Relaxed structures: SnPt2S6

In a sheet of SnPt2S6, every S atom was replaced by Se or Te. Each began in the structure of SnPt2S6, and the atoms and the in-plane lattice relaxed within its symmetry.

A sheet of SnPt2Se6, relaxed in r2SCAN (VASP):
9
Lattice="9.8726 -0.0013 0 -0.7119 3.6823 0 0 0 15.971" pbc="T T F"
Se 4.119 2.706 6.478
Se 1 0.193 6.596
Se 7.506 1.451 6.67
Sn 3.27 0.632 7.985
Pt -0.281 1.856 7.995
Pt 6.11 3.091 7.976
Se 8.196 3.494 9.301
Se 5.541 1.071 9.375
Se 1.709 2.24 9.492

A sheet of SnPt2Te6, relaxed in r2SCAN (VASP):
9
Lattice="10.6077 0.0002 0 -0.7643 3.9535 0 0 0 16.236" pbc="T T F"
Te 4.446 2.91 6.469
Te 1.057 0.204 6.616
Te 8.062 1.559 6.726
Sn 3.514 0.679 8.118
Pt -0.303 1.992 8.124
Pt 6.566 3.32 8.112
Te 8.809 3.754 9.51
Te 5.97 1.154 9.619
Te 1.817 2.402 9.767

A sheet of SnPt2Te6, relaxed in PBEsol (GPAW):
9
Lattice="10.5099 -0.0018 0 -0.758 3.9209 0 0 0 16.236" pbc="T T F"
Te 4.413 2.887 6.473
Te 1.038 0.201 6.63
Te 7.986 1.544 6.737
Sn 3.481 0.673 8.118
Pt -0.295 1.977 8.126
Pt 6.5 3.29 8.11
Te 8.728 3.721 9.499
Te 5.924 1.145 9.606
Te 1.791 2.38 9.763

A sheet of SnPt2Se6, held on the lattice of SnPt2S6, relaxed in r2SCAN (VASP):
9
Lattice="9.4421 0.0016 0 -0.6798 3.5162 0 0 0 15.7798" pbc="T T F"
Se 3.917 2.581 6.308
Se 0.977 0.189 6.414
Se 7.179 1.388 6.499
Sn 3.128 0.605 7.89
Pt -0.261 1.773 7.897
Pt 5.837 2.952 7.883
Se 7.839 3.339 9.281
Se 5.278 1.02 9.365
Se 1.659 2.145 9.472

A sheet of SnPt2Se6, held on the lattice of SnPt2S6, relaxed in PBEsol (GPAW):
9
Lattice="9.4133 -0.0006 0 -0.6786 3.5098 0 0 0 15.7798" pbc="T T F"
Se 3.913 2.577 6.308
Se 0.964 0.186 6.424
Se 7.156 1.383 6.507
Sn 3.118 0.603 7.89
Pt -0.259 1.77 7.899
Pt 5.816 2.945 7.881
Se 7.815 3.331 9.273
Se 5.272 1.019 9.356
Se 1.644 2.138 9.472
